Co3Ni2Si10 (C2/m)

The starting structure is that of CoSi2 (Fm-3m), with 2/5 of the Co replaced by Ni in one ordered arrangement.

PBEsol: plane-wave DFT, gave the structure
PET-OMat-S: machine-learned potential, relaxed for itself
r2SCAN: meta-GGA DFT, relaxed for itself

Computing times, on virtual CPUs of a shared Intel Xeon (Granite Rapids) server
Method | k-points | One run
PBEsol | 10×10×2 | 2.3 min on 1 CPU
r2SCAN | 10×10×2 | 4.2 min on 2 CPUs
PET-OMat-S | n/a | under 1 s on 1 CPU
One run is the wall time to compute the 15-atom cell from scratch, at fixed geometry with those k-points, plus any analysis of its bands, orbitals and charges, which differs between methods.

The relaxed crystal lies within 0.1 Å of the higher symmetry R-3m. In a test of crystals so near a higher symmetry, about one in twenty had stopped over 1 meV per atom short of its minimum. The density of states is a broadened average over interpolated bands, and can be 20% or more from the value at the Fermi level itself. The properties listed below are for a state with no moment on Co or Ni.

The crystal is monoclinic (C2/m). Its primitive cell in POSCAR format:
Co3Ni2Si10
1.0
-0.4645 -1.8832 -3.2313
-0.4645 1.8832 -3.2313
15.541 0 0.0016
Si Co Ni
10 3 2
Direct
0.6504 0.6504 0.9508
0.3496 0.3496 0.0492
0.2511 0.2511 0.7526
0.951 0.951 0.8535
0.8494 0.8494 0.5477
0.5494 0.5494 0.6481
0.4506 0.4506 0.3519
0.1506 0.1506 0.4523
0.049 0.049 0.1465
0.7489 0.7489 0.2474
0.7002 0.7002 0.1005
0.2998 0.2998 0.8995
0.5 0.5 0.5
0.9001 0.9001 0.6999
0.0999 0.0999 0.3001

At 0 K, PBEsol finds no imaginary vibration at the zone centre.

Formation energy (eV/atom): PBEsol gives −0.565, PET-OMat-S gives −0.433, r2SCAN gives −0.429
Volume per atom (Å³): PBEsol gives 12.61, PET-OMat-S gives 12.91, r2SCAN gives 12.62
Bulk modulus (GPa): PBEsol gives 187, PET-OMat-S gives 157
Density of states within 0.4 eV of E_F (states/eV per atom): PBEsol gives 0.21, r2SCAN gives 0.20

It has no band gap in PBEsol, and the states at the Fermi level are mainly Si p and Co d. The tight-binding model GFN1-xTB disagrees on the volume per atom, giving 14.06 Å³.